Trigonal TaNbW2Co8 from first principles

The starting structure is that of NbCo2 (P6_3/mmc), with 1/2 of the Nb replaced by W and 1/4 of the Nb replaced by Ta in one ordered arrangement.

How was it computed?
r2SCAN: meta-GGA DFT (our DFT code), gave the structure
HSE06: hybrid DFT (our DFT code), relaxed for itself
PBEsol: plane-wave DFT (our DFT code), relaxed for itself

Computing times, on virtual CPUs of a shared AMD EPYC server
Method | k-points | One run
r2SCAN (our DFT code) | 8×8×4 | 1.7 min on 1 CPU
r2SCAN (VASP) | 8×8×4 | not given
PBEsol (our DFT code) | 8×8×4 | 55 s on 1 CPU
MS1 (VASP) | 8×8×4 | not given
r2SCAN (our DFT code, second run) | 8×8×4 | 69 s on 1 CPU
HISS+SOC (our DFT code) | 8×8×4 | 22 min on 16 CPUs
HSE06 (our DFT code) | 8×8×4 | 2.9 min on 8 CPUs
One run is the wall time to compute the 12-atom cell from scratch, at fixed geometry with those k-points, plus any analysis of its bands, orbitals and charges, which differs between methods.

The properties listed below are for a state with no moment on Co. HSE06 tends to make a metal's bands too wide and its moments too large, so a GGA is often nearer to measurement. The density of states is a broadened average over interpolated bands, and can be 20% or more from the value at the Fermi level itself. The k-mesh alone can make changes of about 3% in the density of states, so its trend here is hardly resolved.

Where are the atoms?
The crystal is trigonal (P3m1). Its primitive cell in extended XYZ format, in Å:
12
Lattice="4.0472 2.3366 0 -4.0472 2.3366 0 0 0 7.6328" pbc="T T T"
Co -1.349 2.337 3.813
Co -1.349 2.337 7.63
Co -2.707 2.337 1.913
Co -0.67 1.161 1.913
Co -0.67 3.513 1.913
Co 0.01 2.337 5.736
Co 2.018 1.177 5.736
Co 2.018 3.496 5.736
Nb 0 0 4.328
Ta 1.349 2.337 0.508
W 1.349 2.337 3.285
W 0 0 7.103

What does the calculation predict?
Property | r2SCAN | HSE06 | PBEsol
Formation energy (eV/atom) | 0.083 | 0.511 | −0.131
Volume per atom (Å³) | 12.03 | 11.95 | 11.91
Bulk modulus (GPa) | n/a | n/a | 293
Density of states within 0.4 eV of E_F (states/eV per atom) | 1.39 | 0.69 | 1.47

It has no band gap in r2SCAN, and the states at the Fermi level are mainly Co d. It has none in HISS+SOC or HSE06 either.

What is known of its stability?
At 0 K, PBEsol finds no imaginary vibration at the zone centre, though the machine-learned potential PET-OMat-S finds a vibration that is very soft or unstable. In r2SCAN it is unstable against its elements.